Relaxed structures: Rb3K3Au2O2

One point defect at a time was put into Rb3K3Au2O2: K vacancy (site 1 of 2); K-on-Rb antisite (site 1 of 2). The perfect cell has 30 atoms. Its lattice was held, and the atoms relaxed.

A neutral K vacancy (site 1 of 2) in Rb3K3Au2O2 (P-4m2), 30-atom cell, spin-polarized, relaxed in PBE (VASP):
29
Lattice="-5.4803 -5.4803 0 0 0 -10.9315 5.4803 -10.9606 0" pbc="T T T"
Rb 2.74 -8.22 -10.925
Rb -2.769 -8.067 -10.849
Rb -2.711 -2.894 -10.849
Rb 0.119 -14.28 -8.14
O 2.716 -13.392 -8.123
K -2.273 -11.06 -8.13
K 2.273 -10.861 -8.13
O -2.716 -8.529 -8.123
O 2.74 -8.22 -8.117
Rb -0.119 -7.641 -8.14
Rb 0 -2.74 -8.13
K 2.74 -8.22 -5.472
K -2.784 -8.093 -5.537
K -2.696 -2.867 -5.537
Au 0 -10.961 -5.363
Au 5.413 -11.015 -5.279
Au 0.067 -5.426 -5.279
K 0 -13.734 -2.807
Rb 2.702 -10.995 -2.782
Rb -2.702 -10.926 -2.782
O -2.731 -8.198 -2.825
K 0 -8.187 -2.807
O 2.74 -8.22 -2.818
Rb -2.74 -5.48 -2.797
O -2.749 -2.763 -2.825
K 0 -2.74 -2.791
Au 5.408 -10.989 -0.208
Au 0.072 -5.452 -0.208
Au 0 -10.961 -0.091

A neutral K-on-Rb antisite (site 1 of 2) in Rb3K3Au2O2 (P-4m2), 30-atom cell, relaxed in PBE (VASP):
{"group": "C222", "cell": {"a": 7.75, "b": 23.251, "c": 10.932}, "sites": [["Au", "2a", 0, 0, 0], ["Au", "2d", 0, 0, 0.5], ["Au", "4g", 0, 0.3344, 0], ["Au", "4h", 0, 0.3352, 0.5], ["K", "2b", 0, 0.5, 0], ["K", "2c", 0, 0.5, 0.5], ["K", "4h", 0, 0.1639, 0.5], ["K", "4k", 0.25, 0.25, 0.2604], ["K", "8l", 0.2491, 0.4168, 0.7469], ["O", "4j", 0, 0.5, 0.2507], ["O", "8l", 0.0001, 0.1667, 0.2576], ["Rb", "4g", 0, 0.168, 0], ["Rb", "4k", 0.25, 0.25, 0.7431], ["Rb", "8l", 0.2499, 0.0832, 0.2504]]}
